Crystal record: K2LiCrF6 (Fm-3m)

The starting structure is Materials Project mp-1111927.

Method
VASP relaxed the atoms and the lattice in PBE+U, with PBE PAW potentials (Li_sv, F, K_sv, Cr_pv), a 520 eV cutoff, Gaussian smearing of 0.05 eV, U = 3.7 eV on Cr d and 5×5×5 k-points along the computed cell's own vectors. r2SCAN was run once at that geometry, with no U, from the same starting spins. Its potential for Cr has the 3p shell in the core. The spins are collinear and spin–orbit coupling is left out, so no moment has an orbital part. An atom's moment is the part within a sphere round it, so the atoms' moments needn't add up to the cell's. In a test, such moments on V to Ni lay typically 0.2 to 0.4 μB from measured ordered moments. In a test, a search of spin orders like the one below ended with antiparallel spins for three in four known antiferromagnets, and with parallel ones for seven in eight ferromagnets.

Computing times, on virtual CPUs of a shared server
Method | k-points | Work | Runs | Total CPU time
PBE+U (VASP) | 5×5×5 | 1 cell of 10 atoms, relaxed | 6 | 1.8 h
r2SCAN (VASP) | 5×5×5 | 1 cell of 10 atoms, fixed geometry | 1 | 10 min
A total includes any relaxation, mostly from another method's geometry, and further runs for band edges, spin states, other properties or references, whose cells and meshes can differ.

The PBE+U formation energy is against the pure elements, each relaxed by the same method but with no U on Cr. It includes the fitted corrections of Wang et al. (2021) that the Materials Project uses: −0.462 eV for each F and −1.999 eV for each Cr. In a test on known compounds, such values lay typically 0.05 eV per atom from measured enthalpies, and over 0.18 in one case of ten. It doesn't show whether the crystal is stable against other compounds.

Structure
The crystal is cubic (Fm-3m). Its 10-atom cell in extended XYZ format, in Å:
10
Lattice="0 4.0621 4.0621 4.0621 0 4.0621 4.0621 4.0621 0" pbc="T T T"
Li 4.062 4.062 4.062
F 1.955 4.062 4.062
F 6.169 4.062 4.062
F 4.062 1.955 4.062
F 4.062 6.169 4.062
F 4.062 4.062 1.955
F 4.062 4.062 6.169
K 2.031 2.031 2.031
K 6.093 6.093 6.093
Cr 0 0 0

Spin moments in μB, in the same order of atoms:
PBE+U: 0.00 0.00 0.00 0.00 0.00 0.00 0.00 0.00 0.00 2.90
r2SCAN: 0.00 0.01 0.01 0.01 0.01 0.01 0.01 0.00 0.00 2.86

Results
Property | Method and value
Net spin moment of the 10-atom cell | PBE+U gives 3.00 μB, r2SCAN gives 3.00 μB
Formation energy | PBE+U gives −3.163 eV/atom
Volume | PBE+U gives 13.41 Å³ per atom

In PBE+U the state given has parallel spins, and a gap at the computed k-points. Its spins started with sizes of 4 μB on Cr. The crystal was first relaxed from a start with parallel spins, and two other patterns of signs were then tried at that geometry. The first state is the one given. The nearest other had antiparallel spins that cancel, and lay within 1 meV per atom of Cr of it, above or below. So small a difference leaves the true order open. The relaxation kept the symmetry of the atoms and their starting spins. Any distortions of under 0.02 Å were then averaged out.